Cubic Rb4Br3Cl from first principles

This crystal was built from NaCl (Fm-3m) by replacing 75% of the Cl by Br in an ordered pattern, then replacing Na by Rb.

How was it computed?
We optimised the atoms and lattice with plane-wave PBE in Quantum ESPRESSO, keeping the symmetry. We then ran the hybrid HSEsol (VASP) and MS2 (VASP) on the result. For comparison we relaxed it with the machine-learned potential PET-OMAD-S.

Computing times, on virtual CPUs of a shared server
Method | k-points | One run
PBE (Quantum ESPRESSO) | 4×4×4 | 2.5 min on 2 CPUs
MS2 (VASP) | 4×4×4 | not given
HSEsol (VASP) | 2×2×2 | not given
PET-OMAD-S | n/a | 2.2 s on 1 CPU
One run is the wall time to compute the 8-atom cell from scratch, at fixed geometry with those k-points, plus any analysis of its bands, orbitals and charges, which differs between methods.

The formation energy's elemental references include the Br2 molecule.

What does the calculation predict?
Property | Method and value
Band gap (eV) | PBE gives 4.32, HSEsol gives 5.38, MS2 gives 4.97
Formation energy (eV/atom) | PBE gives −1.878, PET-OMAD-S gives −1.871
Volume per atom (Å³) | PBE gives 41.86, PET-OMAD-S gives 38.92
Bulk modulus (GPa) | PBE gives 12, PET-OMAD-S gives 15
Harmonic-mean electron mass (m_e) | PBE gives 0.400, MS2 gives 0.421
Harmonic-mean hole mass (m_e) | PBE gives 1.59, MS2 gives 1.72
Shear modulus (GPa) | PBE gives 7, PET-OMAD-S gives 7

In PBE the gap is direct; the valence edge is mainly Br p. PBEsol+D3 in the program GPAW has no result, as its dispersion term jumps near this geometry.

What is known of its stability?
At 0 K, PBE in the program GPAW finds no imaginary vibration at the zone centre.

Where are the atoms?
The crystal is cubic (Pm-3m). Its primitive cell in fractional coordinates:
a, b, c = 6.944, 6.944, 6.944 Å; α, β, γ = 90°, 90°, 90°
Rb 0 0 0
Rb 0 0.5 0.5
Rb 0.5 0 0.5
Rb 0.5 0.5 0
Br 0.5 0.5 0.5
Br 0.5 0 0
Br 0 0.5 0
Cl 0 0 0.5